Relaxed structures: CrTiS4

One point defect at a time was put into CrTiS4: Cr vacancy; Ti vacancy. The perfect cell has 24 atoms. Its lattice was held, and the atoms relaxed.

A neutral Cr vacancy in CrTiS4 (Cmmm), 24-atom cell, spin-polarized, relaxed in PBE (Quantum ESPRESSO):
{"group": "Immm", "cell": {"a": 8.042, "b": 8.087, "c": 13.756}, "sites": [["Cr", "2b", 0, 0.5, 0.5], ["Cr", "4j", 0, 0.5, 0.241], ["S", "4g", 0, 0.2072, 0], ["S", "4h", 0, 0.2026, 0.5], ["S", "8l", 0, 0.2034, 0.247], ["S", "8m", 0.1872, 0.5, 0.3725], ["S", "8m", 0.2007, 0.5, 0.1373], ["Ti", "4i", 0, 0, 0.1156], ["Ti", "4i", 0, 0, 0.3717]]}

A neutral Ti vacancy in CrTiS4 (Cmmm), 24-atom cell, spin-polarized, relaxed in PBE (Quantum ESPRESSO):
{"group": "Immm", "cell": {"a": 8.042, "b": 8.087, "c": 13.756}, "sites": [["Cr", "4j", 0, 0.5, 0.1294], ["Cr", "4j", 0, 0.5, 0.391], ["S", "4e", 0.2052, 0.5, 0.5], ["S", "4f", 0.1901, 0.5, 0], ["S", "8l", 0, 0.2039, 0.3767], ["S", "8l", 0, 0.2127, 0.1322], ["S", "8m", 0.1886, 0.5, 0.2578], ["Ti", "2c", 0, 0, 0.5], ["Ti", "4i", 0, 0, 0.2452]]}
